Relaxed structures: MnFe3PtNi

In MnFe3PtNi, every Mn atom was replaced by Ti, Cr, Co or Cu. Each began in the structure of MnFe3PtNi, and the atoms and the lattice relaxed within its symmetry.

TiFe3PtNi (Pm), held on the lattice of MnFe3PtNi, spin-polarized, relaxed in PBEsol (VASP):
{"group": "Pm", "cell": {"a": 4.191, "b": 2.721, "c": 6.21, "beta": 99.41}, "sites": [["Fe", "1a", 0.2855, 0, 0.6641], ["Fe", "1a", 0.7148, 0, 0.3544], ["Fe", "1b", 0.7898, 0.5, 0.6589], ["Ni", "1a", 0.0023, 0, 0.9856], ["Pt", "1b", 0.5127, 0.5, 0.0071], ["Ti", "1b", 0.1948, 0.5, 0.3299]]}
